Computed properties of Zn2SiSe4 (Fd-3m)

Zn2SiSe4 was built from Ni2SiO4 (Fd-3m) by replacing O by Se, then replacing Ni by Zn.

How was it computed?
The geometry is from PBEsol (VASP, 450 eV cutoff) under symmetry constraints. Single-point runs followed with the hybrid HSE06 (VASP). Values from the machine-learned potential PET-OMat-S follow a separate relaxation.

Computing times, on virtual CPUs of a shared Intel Xeon server
Method | k-points | One run
PBEsol (VASP) | 5×5×5 | 2.1 min on 1 CPU
r2SCAN (VASP) | 5×5×5 | 3.2 min on 4 CPUs
HSE06 (VASP) | 3×3×3 | 4.7 min on 16 CPUs
PET-OMat-S | n/a | under 1 s on 1 CPU
One run is the wall time to compute the 14-atom cell from scratch, at fixed geometry with those k-points, plus any analysis of its bands, orbitals and charges, which differs between methods.

A machine-learned potential finds that this structure, once disturbed, distorts and gains at least 146 meV per atom.

What does the calculation predict?
Band gap (eV): PBEsol gives 0.00, HSE06 gives 0.27
Formation energy (eV/atom): PBEsol gives −0.334, PET-OMat-S gives −0.329
Volume per atom (Å³): PBEsol gives 20.78, PET-OMat-S gives 21.80
Bulk modulus (GPa): PBEsol gives 75, PET-OMat-S gives 61

It has no band gap in PBEsol.

What is known of its stability?
At 0 K, PBEsol finds a vibration that is very soft or unstable, though local-orbital LDA in the program SIESTA finds no imaginary vibration at the zone centre.

Where are the atoms?
The crystal is cubic (Fd-3m). Its primitive cell in POSCAR format:
Zn2SiSe4
1.0
0 5.2588 5.2588
5.2588 0 5.2588
5.2588 5.2588 0
Se Si Zn
8 2 4
Direct
0.8716 0.8716 0.8716
0.3784 0.3784 0.3784
0.8648 0.3784 0.3784
0.3852 0.8716 0.8716
0.8716 0.8716 0.3852
0.3784 0.3784 0.8648
0.3784 0.8648 0.3784
0.8716 0.3852 0.8716
0 0 0
0.25 0.25 0.25
0.625 0.625 0.625
0.125 0.625 0.625
0.625 0.625 0.125
0.625 0.125 0.625